Relaxed structures: Zr5Rh4Cu

Films of Zr5Rh4Cu with (110) faces were cut to different thicknesses. Each has the bulk's composition, and bare surfaces. The in-plane lattice was held at the bulk's, and all atoms relaxed.

Zr5Rh4Cu (P4/mmm), relaxed in PBEsol:
{"group": "P4/mmm", "cell": {"a": 3.278, "c": 15.934}, "sites": [["Cu", "1d", 0.5, 0.5, 0.5], ["Rh", "2h", 0.5, 0.5, 0.0993], ["Rh", "2h", 0.5, 0.5, 0.3], ["Zr", "1a", 0, 0, 0], ["Zr", "2g", 0, 0, 0.2016], ["Zr", "2g", 0, 0, 0.4013]]}

The (110) surface of Zr5Rh4Cu (P4/mmm), 4.6 Å film, relaxed in r2SCAN:
20
Lattice="16.1334 0 0 0 4.6655 0 0 0 15.3177" pbc="T T F"
Zr 0 2.333 6.461
Zr 3.192 2.333 6.454
Zr 6.344 2.333 6.466
Zr 9.79 2.333 6.466
Zr 12.942 2.333 6.454
Rh 1.613 0 6.755
Rh 4.846 0 6.754
Rh 11.288 0 6.754
Rh 14.521 0 6.755
Cu 8.067 0 6.865
Cu 8.067 2.333 8.453
Rh 1.613 2.333 8.562
Rh 4.846 2.333 8.564
Rh 11.288 2.333 8.564
Rh 14.521 2.333 8.562
Zr 0 0 8.857
Zr 3.192 0 8.864
Zr 6.344 0 8.851
Zr 9.79 0 8.851
Zr 12.942 0 8.864

The (110) surface of Zr5Rh4Cu (P4/mmm), 4.6 Å film, relaxed in PBEsol:
20
Lattice="15.9372 0 0 0 4.6352 0 0 0 15.3177" pbc="T T F"
Zr 0 2.318 6.465
Zr 3.167 2.318 6.458
Zr 6.289 2.318 6.458
Zr 9.648 2.318 6.458
Zr 12.771 2.318 6.458
Rh 1.601 0 6.763
Rh 4.809 0 6.759
Cu 7.969 0 6.85
Rh 11.128 0 6.759
Rh 14.336 0 6.763
Cu 7.969 2.318 8.468
Rh 1.601 2.318 8.555
Rh 4.809 2.318 8.558
Rh 11.128 2.318 8.558
Rh 14.336 2.318 8.555
Zr 0 0 8.853
Zr 3.167 0 8.859
Zr 6.289 0 8.86
Zr 9.648 0 8.86
Zr 12.771 0 8.859

The (110) surface of Zr5Rh4Cu (P4/mmm), 7.0 Å film, relaxed in r2SCAN:
30
Lattice="16.1334 0 0 0 4.6655 0 0 0 17.6354" pbc="T T F"
Zr 0 2.333 6.427
Zr 3.204 2.333 6.427
Zr 12.93 2.333 6.427
Zr 6.377 2.333 6.504
Zr 9.756 2.333 6.504
Rh 1.616 0 6.702
Rh 4.85 0 6.706
Cu 8.067 0 6.703
Rh 11.283 0 6.706
Rh 14.518 0 6.702
Zr 0 0 8.818
Zr 3.211 0 8.818
Zr 6.442 0 8.818
Zr 9.691 0 8.818
Zr 12.923 0 8.818
Rh 1.6 2.333 8.818
Rh 4.793 2.333 8.818
Cu 8.067 2.333 8.818
Rh 11.34 2.333 8.818
Rh 14.534 2.333 8.818
Rh 1.616 0 10.933
Rh 4.85 0 10.929
Cu 8.067 0 10.932
Rh 11.283 0 10.929
Rh 14.518 0 10.933
Zr 6.377 2.333 11.131
Zr 9.756 2.333 11.131
Zr 0 2.333 11.208
Zr 3.204 2.333 11.209
Zr 12.93 2.333 11.209

The (110) surface of Zr5Rh4Cu (P4/mmm), 7.0 Å film, relaxed in PBEsol:
30
Lattice="15.9372 0 0 0 4.6352 0 0 0 17.6354" pbc="T T F"
Zr 0 2.318 6.448
Zr 3.172 2.318 6.449
Zr 12.765 2.318 6.449
Zr 6.308 2.318 6.521
Zr 9.629 2.318 6.521
Rh 1.6 0 6.71
Rh 4.804 0 6.707
Cu 7.969 0 6.693
Rh 11.133 0 6.707
Rh 14.337 0 6.71
Zr 0 0 8.818
Zr 3.179 0 8.818
Zr 6.373 0 8.818
Zr 9.564 0 8.818
Zr 12.759 0 8.818
Rh 1.583 2.318 8.818
Rh 4.741 2.318 8.818
Cu 7.969 2.318 8.818
Rh 11.196 2.318 8.818
Rh 14.355 2.318 8.818
Rh 1.6 0 10.925
Rh 4.804 0 10.928
Cu 7.969 0 10.942
Rh 11.133 0 10.928
Rh 14.337 0 10.925
Zr 6.308 2.318 11.115
Zr 9.629 2.318 11.115
Zr 0 2.318 11.187
Zr 3.172 2.318 11.187
Zr 12.765 2.318 11.187

The (110) surface of Zr5Rh4Cu (P4/mmm), 9.3 Å film, relaxed in r2SCAN:
40
Lattice="16.1334 0 0 0 4.6655 0 0 0 19.9531" pbc="T T F"
Zr 0 2.333 6.401
Zr 3.202 2.333 6.411
Zr 12.931 2.333 6.411
Zr 6.36 2.333 6.478
Zr 9.774 2.333 6.478
Rh 1.612 0 6.707
Rh 4.856 0 6.729
Cu 8.067 0 6.732
Rh 11.277 0 6.729
Rh 14.522 0 6.707
Cu 8.067 2.333 8.581
Rh 1.601 2.333 8.73
Rh 14.532 2.333 8.73
Zr 0 0 8.802
Zr 3.221 0 8.808
Zr 12.912 0 8.808
Rh 4.793 2.333 8.777
Rh 11.34 2.333 8.777
Zr 6.473 0 8.868
Zr 9.661 0 8.868
Zr 3.221 2.333 11.145
Zr 6.473 2.333 11.086
Zr 9.661 2.333 11.086
Zr 12.912 2.333 11.145
Rh 1.601 0 11.223
Rh 4.793 0 11.176
Rh 11.34 0 11.176
Rh 14.532 0 11.223
Zr 0 2.333 11.151
Cu 8.067 0 11.372
Rh 1.612 2.333 13.246
Rh 4.856 2.333 13.224
Cu 8.067 2.333 13.221
Rh 11.277 2.333 13.224
Rh 14.522 2.333 13.246
Zr 3.202 0 13.542
Zr 6.36 0 13.475
Zr 9.774 0 13.475
Zr 12.931 0 13.542
Zr 0 0 13.552

The (110) surface of Zr5Rh4Cu (P4/mmm), 9.3 Å film, relaxed in PBEsol:
40
Lattice="15.9372 0 0 0 4.6352 0 0 0 19.9531" pbc="T T F"
Zr 0 2.318 6.433
Zr 3.167 2.318 6.445
Zr 12.77 2.318 6.445
Zr 6.285 2.318 6.504
Zr 9.652 2.318 6.504
Rh 1.595 0 6.716
Rh 4.798 0 6.728
Cu 7.969 0 6.745
Rh 11.139 0 6.728
Rh 14.342 0 6.716
Cu 7.969 2.318 8.599
Rh 1.584 2.318 8.73
Rh 14.354 2.318 8.73
Zr 0 0 8.82
Zr 3.187 0 8.826
Zr 12.751 0 8.826
Rh 4.745 2.318 8.767
Rh 11.192 2.318 8.767
Zr 6.393 0 8.881
Zr 9.544 0 8.881
Zr 0 2.318 11.133
Zr 3.187 2.318 11.127
Zr 6.393 2.318 11.072
Zr 9.544 2.318 11.072
Zr 12.751 2.318 11.127
Rh 1.584 0 11.223
Rh 4.745 0 11.186
Rh 11.192 0 11.186
Rh 14.354 0 11.223
Cu 7.969 0 11.355
Rh 1.595 2.318 13.237
Rh 4.798 2.318 13.225
Cu 7.969 2.318 13.208
Rh 11.139 2.318 13.225
Rh 14.342 2.318 13.237
Zr 6.285 0 13.449
Zr 9.652 0 13.449
Zr 0 0 13.52
Zr 3.167 0 13.508
Zr 12.77 0 13.508
